Relaxed structures: In3Al2P5

Films of In3Al2P5 with (010) faces were cut to different thicknesses. Each has the bulk's composition, and bare surfaces. Indices refer to the conventional cell of the ordered crystal (Cm). On the cubic axes of the simpler crystal in which Al and In aren't told apart, (010) is of the type {110}. The in-plane lattice was held at the bulk's, and all atoms relaxed.

In3Al2P5 (Cm), relaxed in PBEsol:
{"group": "Cm", "cell": {"a": 13.381, "b": 4.036, "c": 9.884, "beta": 119.5}, "sites": [["Al", "2a", 0.0027, 0, 0.0083], ["Al", "2a", 0.0973, 0.5, 0.392], ["In", "2a", 0.2009, 0, 0.7943], ["In", "2a", 0.3003, 0.5, 0.1999], ["In", "2a", 0.3997, 0, 0.6063], ["P", "2a", 0.0074, 0, 0.2523], ["P", "2a", 0.0977, 0.5, 0.6312], ["P", "2a", 0.1907, 0, 0.0436], ["P", "2a", 0.2907, 0.5, 0.45], ["P", "2a", 0.4126, 0, 0.8721]]}

In3Al2P5 (Cm), relaxed in r2SCAN+D4:
{"group": "Cm", "cell": {"a": 13.393, "b": 4.034, "c": 9.89, "beta": 119.48}, "sites": [["Al", "2a", 0.0029, 0, 0.0085], ["Al", "2a", 0.0974, 0.5, 0.392], ["In", "2a", 0.2009, 0, 0.7942], ["In", "2a", 0.3005, 0.5, 0.2], ["In", "2a", 0.3997, 0, 0.6065], ["P", "2a", 0.0077, 0, 0.2522], ["P", "2a", 0.0975, 0.5, 0.6305], ["P", "2a", 0.1903, 0, 0.0435], ["P", "2a", 0.2903, 0.5, 0.4499], ["P", "2a", 0.4128, 0, 0.8727]]}

The (010) surface of In3Al2P5 (Cm), 4.0 Å film, relaxed in HSE06:
20
Lattice="12.1443 -0.001 0 -2.6982 9.5385 0 0 0 15.0188" pbc="T T F"
P -1.293 9.05 6.216
P 8.345 1.443 6.259
P 3.057 3.346 6.281
P 9.669 5.021 6.282
P 4.195 7.008 6.451
In 3.171 0.999 7.179
Al 9.934 2.882 7.158
In -0.903 6.772 7.179
Al 4.499 4.861 7.297
In 5.884 8.691 7.252
Al 11.92 0.091 7.722
In 6.518 2.002 7.839
In 1.16 3.922 7.767
In 7.894 5.768 7.84
Al 2.513 7.652 7.861
P -0.528 2.239 8.568
P 4.946 0.252 8.737
P 7.78 8.115 8.738
P 6.128 4.28 8.803
P 0.924 6.213 8.759

The (010) surface of In3Al2P5 (Cm), 4.0 Å film, relaxed in PBEsol:
20
Lattice="12.1038 -0.0014 0 -2.6895 9.511 0 0 0 15.0188" pbc="T T F"
P 8.326 1.438 6.246
P -1.284 9.021 6.206
P 3.044 3.332 6.265
P 9.643 5.004 6.271
P 4.188 6.987 6.415
In 3.154 0.998 7.199
Al 9.9 2.875 7.186
In -0.906 6.755 7.203
Al 4.477 4.849 7.304
In 5.857 8.666 7.265
Al 11.874 0.093 7.715
In 6.49 1.999 7.816
In 1.15 3.911 7.754
In 7.861 5.753 7.82
Al 2.503 7.631 7.833
P -0.519 2.232 8.604
P 4.936 0.25 8.748
P 6.112 4.265 8.813
P 0.929 6.195 8.773
P 7.751 8.087 8.754

The (010) surface of In3Al2P5 (Cm), 4.0 Å film, relaxed in r2SCAN:
20
Lattice="12.1556 -0.0012 0 -2.7008 9.5464 0 0 0 15.0188" pbc="T T F"
P -1.296 9.058 6.221
P 8.355 1.444 6.257
P 3.064 3.348 6.278
P 9.68 5.023 6.279
P 4.197 7.014 6.457
In 3.173 1.001 7.185
Al 9.941 2.884 7.155
In -0.907 6.777 7.185
Al 4.504 4.865 7.293
In 5.888 8.699 7.26
Al 11.932 0.091 7.726
In 6.521 2.003 7.834
In 1.16 3.926 7.759
In 7.9 5.773 7.834
Al 2.513 7.658 7.864
P -0.53 2.242 8.561
P 4.952 0.25 8.74
P 7.791 8.121 8.74
P 6.133 4.284 8.798
P 0.926 6.217 8.761

The (010) surface of In3Al2P5 (Cm), 4.0 Å film, relaxed in r2SCAN+D4:
20
Lattice="12.1164 -0.0009 0 -2.6919 9.5163 0 0 0 15.0188" pbc="T T F"
P -1.293 9.032 6.213
P 8.325 1.438 6.25
P 3.055 3.337 6.269
P 9.647 5.008 6.268
P 4.181 6.994 6.451
Al 9.91 2.875 7.15
In 3.165 0.996 7.184
In -0.902 6.756 7.181
Al 4.491 4.85 7.292
In 5.871 8.67 7.261
Al 11.895 0.091 7.727
In 6.502 1.997 7.838
In 1.159 3.913 7.758
In 7.877 5.754 7.835
Al 2.506 7.634 7.869
P -0.531 2.236 8.568
P 7.768 8.095 8.749
P 4.935 0.25 8.751
P 6.111 4.273 8.806
P 0.921 6.197 8.769

The (010) surface of In3Al2P5 (Cm), 6.1 Å film, relaxed in HSE06:
30
Lattice="12.1443 -0.001 0 -2.6982 9.5385 0 0 0 17.0376" pbc="T T F"
P 8.204 1.521 6.244
P 2.786 3.434 6.242
P 9.473 5.053 6.25
P 3.977 7.085 6.401
P -1.507 9.148 6.364
In 3.211 1.032 6.804
In -0.906 6.749 6.792
In 5.908 8.649 6.806
Al 9.966 2.88 6.897
Al 4.47 4.874 6.913
P 4.958 0.283 8.519
In 6.979 1.857 8.519
P -0.561 2.271 8.519
In 1.559 3.78 8.519
P 6.091 4.276 8.519
In 8.309 5.577 8.519
P 0.902 6.237 8.519
Al 2.926 7.513 8.519
P 7.713 8.073 8.519
Al -2.514 9.499 8.519
Al 9.966 2.88 10.141
Al 4.47 4.874 10.125
In 3.211 1.032 10.234
In -0.906 6.749 10.246
In 5.908 8.649 10.232
P 3.977 7.085 10.636
P -1.507 9.148 10.674
P 8.204 1.521 10.794
P 2.786 3.434 10.796
P 9.473 5.053 10.787

The (010) surface of In3Al2P5 (Cm), 6.1 Å film, relaxed in PBEsol:
30
Lattice="12.1038 -0.0014 0 -2.6895 9.511 0 0 0 17.0376" pbc="T T F"
P 8.166 1.52 6.234
P 2.765 3.426 6.231
P 9.427 5.042 6.237
P 3.954 7.069 6.386
P -1.513 9.126 6.351
In 3.195 1.032 6.824
In -0.914 6.732 6.811
In 5.88 8.627 6.826
Al 9.931 2.874 6.911
Al 4.453 4.86 6.928
P 4.952 0.276 8.519
In 6.975 1.842 8.519
P -0.541 2.262 8.519
In 1.574 3.763 8.519
P 6.089 4.256 8.519
In 8.303 5.555 8.519
P 0.908 6.216 8.519
Al 2.937 7.482 8.519
P 7.698 8.046 8.519
Al -2.486 9.467 8.519
Al 9.931 2.874 10.126
Al 4.453 4.86 10.11
In 3.195 1.032 10.214
In -0.914 6.732 10.226
In 5.88 8.627 10.212
P 3.954 7.069 10.652
P -1.513 9.126 10.687
P 8.166 1.52 10.804
P 2.765 3.426 10.807
P 9.427 5.042 10.8

The (010) surface of In3Al2P5 (Cm), 6.1 Å film, relaxed in r2SCAN:
30
Lattice="12.1556 -0.0012 0 -2.7008 9.5464 0 0 0 17.0376" pbc="T T F"
P 8.213 1.522 6.239
P 2.79 3.438 6.239
P 9.481 5.056 6.245
P 3.982 7.088 6.4
P -1.514 9.159 6.363
In 3.214 1.033 6.803
In -0.91 6.757 6.791
In 5.913 8.655 6.805
Al 9.975 2.883 6.889
Al 4.477 4.878 6.907
P 4.966 0.278 8.519
In 6.987 1.856 8.519
P -0.568 2.275 8.519
In 1.56 3.78 8.519
P 6.094 4.28 8.519
In 8.319 5.581 8.519
P 0.906 6.243 8.519
Al 2.93 7.517 8.519
P 7.725 8.08 8.519
Al -2.52 9.511 8.519
Al 9.975 2.883 10.149
Al 4.477 4.878 10.131
In 3.214 1.033 10.235
In -0.91 6.757 10.247
In 5.913 8.655 10.233
P 3.982 7.088 10.637
P -1.514 9.159 10.675
P 8.213 1.522 10.798
P 2.79 3.438 10.799
P 9.481 5.056 10.792

The (010) surface of In3Al2P5 (Cm), 6.1 Å film, relaxed in r2SCAN+D4:
30
Lattice="12.1164 -0.0009 0 -2.6919 9.5163 0 0 0 17.0376" pbc="T T F"
P 8.182 1.518 6.237
P 2.777 3.428 6.236
P 9.447 5.043 6.243
P 3.966 7.068 6.398
P -1.513 9.132 6.361
In 3.206 1.028 6.802
In -0.903 6.736 6.79
In 5.897 8.627 6.804
Al 9.944 2.874 6.887
Al 4.463 4.862 6.906
P 4.95 0.277 8.519
In 6.969 1.849 8.519
P -0.567 2.268 8.519
In 1.557 3.765 8.519
P 6.075 4.266 8.519
In 8.297 5.562 8.519
P 0.904 6.223 8.519
Al 2.924 7.493 8.519
P 7.701 8.054 8.519
Al -2.508 9.481 8.519
Al 4.463 4.862 10.132
In 3.206 1.028 10.236
Al 9.944 2.874 10.15
In -0.903 6.736 10.247
In 5.897 8.627 10.234
P 3.966 7.068 10.639
P -1.513 9.132 10.676
P 8.182 1.518 10.801
P 2.777 3.428 10.801
P 9.447 5.043 10.795

The (010) surface of In3Al2P5 (Cm), 8.1 Å film, relaxed in HSE06:
40
Lattice="12.1443 -0.001 0 -2.6982 9.5385 0 0 0 19.0564" pbc="T T F"
P 8.202 1.528 6.21
P 2.809 3.428 6.219
P 9.495 5.056 6.237
P -1.534 9.149 6.344
P 3.98 7.079 6.4
In 3.144 1.039 6.908
In -0.947 6.777 6.914
In 5.848 8.681 6.92
Al 9.907 2.897 6.995
Al 4.423 4.889 7.032
In 6.867 1.903 8.356
In 1.469 3.785 8.368
In 8.23 5.62 8.38
Al 2.859 7.54 8.422
Al -2.614 9.535 8.41
P 4.901 0.287 8.54
P -0.627 2.29 8.588
P 6.04 4.314 8.613
P 0.87 6.25 8.565
P 7.646 8.098 8.568
P -1.382 9.084 10.444
P 8.291 1.48 10.491
P 2.923 3.329 10.489
P 9.624 5.055 10.517
P 4.096 7.058 10.469
Al 10.281 2.77 10.634
Al 4.807 4.765 10.646
In 3.507 0.851 10.677
In -0.554 6.673 10.7
In 6.192 8.554 10.689
Al 11.844 0.12 12.025
In 6.474 2.008 12.143
In 1.125 3.913 12.137
In 7.867 5.808 12.148
Al 2.486 7.667 12.061
P 11.401 2.31 12.657
P 5.887 4.379 12.712
P 4.772 0.287 12.82
P 0.781 6.298 12.847
P 7.532 8.197 12.837

The (010) surface of In3Al2P5 (Cm), 8.1 Å film, relaxed in PBEsol:
40
Lattice="12.1038 -0.0014 0 -2.6895 9.511 0 0 0 19.0564" pbc="T T F"
P 8.165 1.526 6.205
P 2.785 3.421 6.214
P 9.452 5.044 6.23
P -1.536 9.125 6.332
P 3.962 7.062 6.379
In 3.124 1.043 6.936
In -0.957 6.761 6.941
In 5.821 8.66 6.947
Al 9.867 2.892 7.022
Al 4.399 4.877 7.052
In 6.852 1.893 8.36
In 1.47 3.77 8.374
In 8.212 5.599 8.384
Al 2.863 7.513 8.414
Al -2.592 9.505 8.41
P 4.891 0.282 8.545
P -0.615 2.28 8.602
P 6.029 4.297 8.619
P 0.874 6.23 8.571
P 7.629 8.071 8.576
P -1.367 9.054 10.437
P 8.271 1.474 10.485
P 2.922 3.316 10.481
P 9.598 5.037 10.511
P 4.092 7.035 10.454
Al 10.26 2.757 10.642
Al 4.804 4.749 10.647
In 3.505 0.844 10.672
In -0.545 6.65 10.697
In 6.177 8.525 10.682
Al 11.796 0.121 12.004
Al 2.47 7.648 12.035
In 6.439 2.004 12.115
In 1.114 3.905 12.11
In 7.831 5.797 12.121
P 11.358 2.306 12.678
P 5.861 4.369 12.724
P 4.745 0.289 12.826
P 7.492 8.176 12.842
P 0.768 6.282 12.851

The (010) surface of In3Al2P5 (Cm), 8.1 Å film, relaxed in r2SCAN:
40
Lattice="12.1556 -0.0012 0 -2.7008 9.5464 0 0 0 19.0564" pbc="T T F"
P 8.209 1.53 6.206
P 2.812 3.432 6.214
P 9.503 5.06 6.232
P -1.541 9.159 6.347
P 3.984 7.085 6.401
In 3.147 1.041 6.906
In -0.95 6.784 6.913
In 5.854 8.689 6.92
Al 9.917 2.899 6.983
Al 4.429 4.893 7.02
In 6.875 1.904 8.356
In 1.469 3.785 8.366
In 8.24 5.623 8.38
Al 2.863 7.545 8.424
Al -2.618 9.545 8.414
P 4.908 0.283 8.537
P -0.632 2.291 8.581
P 6.042 4.32 8.606
P 0.874 6.255 8.563
P 7.657 8.104 8.568
P 8.302 1.481 10.493
P 2.929 3.331 10.488
P 9.635 5.056 10.52
P 4.095 7.064 10.475
P -1.386 9.093 10.451
Al 10.291 2.771 10.633
Al 4.811 4.771 10.642
In 3.512 0.85 10.677
In -0.554 6.678 10.701
In 6.197 8.557 10.691
Al 11.858 0.119 12.037
In 6.478 2.01 12.144
In 1.127 3.916 12.137
Al 2.489 7.673 12.074
In 7.874 5.814 12.151
P 11.412 2.311 12.655
P 5.888 4.385 12.709
P 4.776 0.287 12.825
P 7.539 8.205 12.843
P 0.78 6.303 12.851

The (010) surface of In3Al2P5 (Cm), 8.1 Å film, relaxed in r2SCAN+D4:
40
Lattice="12.1164 -0.0009 0 -2.6919 9.5163 0 0 0 19.0564" pbc="T T F"
P 8.179 1.525 6.204
P 2.8 3.422 6.212
P 9.471 5.045 6.23
P -1.54 9.132 6.347
P 3.968 7.064 6.4
In 3.138 1.037 6.91
In -0.945 6.763 6.916
In 5.837 8.661 6.923
Al 9.886 2.89 6.984
Al 4.416 4.877 7.021
In 6.854 1.898 8.356
In 1.465 3.772 8.365
In 8.215 5.604 8.379
Al 2.856 7.521 8.424
Al -2.607 9.515 8.415
P 4.892 0.282 8.542
P -0.631 2.284 8.584
P 6.023 4.306 8.608
P 0.871 6.235 8.568
P 7.632 8.078 8.574
P -1.381 9.065 10.448
P 8.276 1.477 10.489
P 2.92 3.32 10.483
P 9.605 5.04 10.515
P 4.082 7.042 10.472
Al 10.26 2.762 10.632
Al 4.797 4.756 10.641
In 3.503 0.847 10.677
In -0.55 6.657 10.701
In 6.178 8.529 10.691
Al 11.82 0.119 12.036
In 6.459 2.004 12.14
In 1.125 3.903 12.133
In 7.85 5.795 12.147
Al 2.482 7.649 12.072
P 11.372 2.306 12.656
P 5.864 4.373 12.709
P 4.759 0.288 12.827
P 7.512 8.18 12.845
P 0.775 6.284 12.852
